Relaxed structures: GeP

In a sheet of GeP, one P atom in 18 was replaced by O, Si or As. All runs used one cell of 36 atoms, in which the atoms and the in-plane lattice relaxed.

A sheet of GeP, relaxed in PBEsol (GPAW):
36
Lattice="10.8757 0 0 -5.4378 9.4186 0 0 0 17.564" pbc="T T F"
P 1.813 1.047 6.493
P 5.438 1.047 6.493
P 9.063 1.047 6.493
P 0 4.186 6.493
P 3.625 4.186 6.493
P 7.25 4.186 6.493
P -1.813 7.326 6.493
P 1.813 7.326 6.493
P 5.438 7.326 6.493
Ge 0 0 7.557
Ge 3.625 0 7.557
Ge 7.25 0 7.557
Ge -1.813 3.14 7.557
Ge 1.813 3.14 7.557
Ge 5.438 3.14 7.557
Ge -3.625 6.279 7.557
Ge 0 6.279 7.557
Ge 3.625 6.279 7.557
Ge 0 0 10.007
Ge 3.625 0 10.007
Ge 7.25 0 10.007
Ge -1.813 3.14 10.007
Ge 1.813 3.14 10.007
Ge 5.438 3.14 10.007
Ge -3.625 6.279 10.007
Ge 0 6.279 10.007
Ge 3.625 6.279 10.007
P 0 2.093 11.071
P 3.625 2.093 11.071
P 7.25 2.093 11.071
P -1.813 5.233 11.071
P 1.813 5.233 11.071
P 5.438 5.233 11.071
P -3.625 8.372 11.071
P 0 8.372 11.071
P 3.625 8.372 11.071

O substituting for P in a sheet of GeP, 1 in 18, spin-polarized, relaxed in r2SCAN (VASP):
36
Lattice="10.8284 0 0 -5.4142 9.3777 0 0 0 17.564" pbc="T T F"
P 1.813 1.037 6.491
P 9.016 1.037 6.491
P 5.414 1.052 6.536
P 0 4.177 6.491
P -1.813 7.289 6.536
P 1.813 7.289 6.536
P 3.627 4.178 6.552
P 7.202 4.178 6.552
P 5.414 7.274 6.552
Ge 0 0.011 7.536
Ge -1.795 3.12 7.536
Ge 1.795 3.12 7.536
Ge 3.607 0.002 7.57
Ge 7.222 0.002 7.57
Ge 5.414 3.122 7.613
Ge 0 6.249 7.57
Ge -3.606 6.254 7.613
Ge 3.606 6.254 7.613
Ge 3.607 0.002 10.024
Ge 7.222 0.002 10.024
Ge 0 0.1 9.992
Ge -1.718 3.076 9.992
Ge 1.718 3.076 9.992
Ge 0 6.248 10.024
Ge 5.414 3.126 10.071
Ge -3.61 6.252 10.071
Ge 3.61 6.252 10.071
O 0 2.084 10.334
P 3.544 2.077 11.079
P 7.284 2.077 11.079
P -1.766 5.157 11.079
P 1.766 5.157 11.079
P 5.414 5.21 11.118
P 0 8.336 11.069
P -3.636 8.396 11.079
P 3.636 8.396 11.079

O substituting for P in a sheet of GeP, 1 in 18, spin-polarized, relaxed in PBEsol (GPAW):
36
Lattice="10.8049 0 0 -5.4024 9.3573 0 0 0 17.564" pbc="T T F"
P 1.812 1.033 6.463
P 5.402 1.05 6.51
P 8.993 1.033 6.463
P 0 4.172 6.463
P 3.622 4.171 6.525
P 7.182 4.171 6.525
P -1.81 7.273 6.51
P 1.81 7.273 6.51
P 5.402 7.254 6.525
Ge 0 0.011 7.53
Ge -1.792 3.114 7.53
Ge 1.792 3.114 7.53
Ge 3.6 0.001 7.573
Ge 7.205 0.001 7.573
Ge 5.402 3.114 7.615
Ge -3.597 6.241 7.615
Ge 0 6.236 7.573
Ge 3.597 6.241 7.615
Ge 3.601 0 10.028
Ge 7.203 0 10.028
Ge 0 0.099 9.989
Ge -1.715 3.07 9.989
Ge 1.715 3.07 9.989
Ge 0 6.238 10.028
Ge 5.402 3.119 10.073
Ge -3.602 6.238 10.073
Ge 3.602 6.238 10.073
O 0 2.079 10.339
P 3.536 2.074 11.107
P 7.268 2.074 11.107
P -1.763 5.145 11.107
P 1.763 5.145 11.107
P 5.402 5.198 11.146
P 0 8.318 11.104
P -3.629 8.377 11.107
P 3.629 8.377 11.107

Si substituting for P in a sheet of GeP, 1 in 18, spin-polarized, relaxed in r2SCAN (VASP):
36
Lattice="10.9524 0 0 -5.4762 9.4851 0 0 0 17.564" pbc="T T F"
P 5.476 1.05 6.529
P 3.657 4.219 6.498
P 7.295 4.219 6.498
P -1.822 7.379 6.529
P 1.822 7.379 6.529
P 5.476 7.37 6.498
P 1.824 1.055 6.556
P 9.129 1.055 6.556
P 0 4.214 6.556
Ge 5.476 3.166 7.544
Ge 3.655 6.321 7.544
Ge 7.298 6.321 7.544
Ge 1.843 3.172 7.562
Ge 9.11 3.172 7.562
Ge 0 6.328 7.57
Ge -1.822 9.483 7.57
Ge 1.822 9.483 7.57
Ge 5.476 9.465 7.562
Ge 3.65 0.001 10.02
Ge 7.303 0.001 10.02
Ge 1.887 3.197 10.027
Ge 5.476 3.163 9.996
Ge 9.065 3.197 10.027
Ge 0 6.322 10.02
Ge 3.652 6.323 9.996
Ge 7.301 6.323 9.996
Ge 5.476 9.414 10.027
Si 0 2.108 10.887
P 3.683 2.115 11.046
P 7.269 2.115 11.046
P -1.848 5.294 11.046
P 1.848 5.294 11.046
P 5.476 5.269 11.031
P -3.641 8.4 11.046
P 0 8.431 11.05
P 3.641 8.4 11.046

Si substituting for P in a sheet of GeP, 1 in 18, spin-polarized, relaxed in PBEsol (GPAW):
36
Lattice="10.9352 0 0 -5.4676 9.4702 0 0 0 17.564" pbc="T T F"
P 5.468 1.045 6.504
P 1.822 1.053 6.542
P 9.114 1.053 6.542
P 0 4.208 6.542
P 3.652 4.213 6.466
P 7.284 4.213 6.466
P -1.816 7.369 6.504
P 1.816 7.369 6.504
P 5.468 7.358 6.466
Ge 5.468 3.162 7.536
Ge 3.65 6.311 7.536
Ge 7.285 6.311 7.536
Ge 1.843 3.168 7.565
Ge 9.092 3.168 7.565
Ge 0 6.321 7.574
Ge 5.468 9.447 7.565
Ge -1.816 9.467 7.574
Ge 1.816 9.467 7.574
Ge 3.644 0 10.024
Ge 7.291 0 10.024
Ge 1.882 3.191 10.033
Ge 5.468 3.159 9.986
Ge 9.053 3.191 10.033
Ge 0 6.313 10.024
Ge 3.647 6.312 9.986
Ge 7.288 6.312 9.986
Ge 5.468 9.401 10.033
Si 0 2.104 10.926
P 5.468 5.261 11.047
P 3.682 2.113 11.069
P 7.253 2.113 11.069
P -1.849 5.289 11.069
P 1.849 5.289 11.069
P -3.634 8.381 11.069
P 0 8.418 11.079
P 3.634 8.381 11.069

As substituting for P in a sheet of GeP, 1 in 18, relaxed in r2SCAN (VASP):
36
Lattice="10.9199 0 0 -5.46 9.4569 0 0 0 17.564" pbc="T T F"
P 5.46 1.05 6.515
P 1.819 1.051 6.521
P 9.101 1.051 6.521
P 0 4.202 6.521
P 3.638 4.202 6.513
P 7.282 4.202 6.513
P -1.819 7.356 6.515
P 1.819 7.356 6.515
P 5.46 7.357 6.513
Ge 5.46 3.153 7.549
Ge -3.64 6.304 7.549
Ge 3.64 6.304 7.549
Ge 0 -0.001 7.557
Ge 3.641 0 7.554
Ge 7.279 0 7.554
Ge -1.821 3.153 7.557
Ge 1.821 3.153 7.557
Ge 0 6.305 7.554
Ge 3.639 0 10.004
Ge 7.281 0 10.004
Ge 1.845 3.167 10.009
Ge 5.46 3.152 9.998
Ge 9.075 3.167 10.009
Ge -3.64 6.305 9.998
Ge 0 6.304 10.004
Ge 3.64 6.305 9.998
Ge 5.46 9.428 10.009
P 3.652 2.105 11.038
P 7.268 2.105 11.038
P -1.829 5.263 11.038
P 1.829 5.263 11.038
P 5.46 5.254 11.035
P -3.637 8.394 11.038
P 0 8.406 11.04
P 3.637 8.394 11.038
As 0 2.102 11.187

As substituting for P in a sheet of GeP, 1 in 18, relaxed in PBEsol (GPAW):
36
Lattice="10.8989 0 0 -5.4494 9.4387 0 0 0 17.564" pbc="T T F"
P 1.815 1.049 6.497
P 5.449 1.047 6.491
P 9.084 1.049 6.497
P 0 4.194 6.497
P 3.631 4.194 6.489
P 7.268 4.194 6.489
P -1.815 7.342 6.491
P 1.815 7.342 6.491
P 5.449 7.344 6.489
Ge 5.449 3.147 7.548
Ge -3.633 6.292 7.548
Ge 3.633 6.292 7.548
Ge 0 -0.001 7.558
Ge 3.634 0 7.554
Ge 7.265 0 7.554
Ge -1.817 3.147 7.558
Ge 1.817 3.147 7.558
Ge 0 6.293 7.554
Ge 3.632 0 10.004
Ge 7.267 0 10.004
Ge 5.449 3.147 9.997
Ge 1.84 3.16 10.009
Ge 9.059 3.16 10.009
Ge -3.633 6.292 9.997
Ge 0 6.292 10.004
Ge 3.633 6.292 9.997
Ge 5.449 9.411 10.009
P 3.645 2.101 11.063
P 7.254 2.101 11.063
P 5.449 5.244 11.059
P -1.825 5.253 11.063
P 1.825 5.253 11.063
P -3.63 8.378 11.063
P 0 8.39 11.065
P 3.63 8.378 11.063
As 0 2.097 11.208
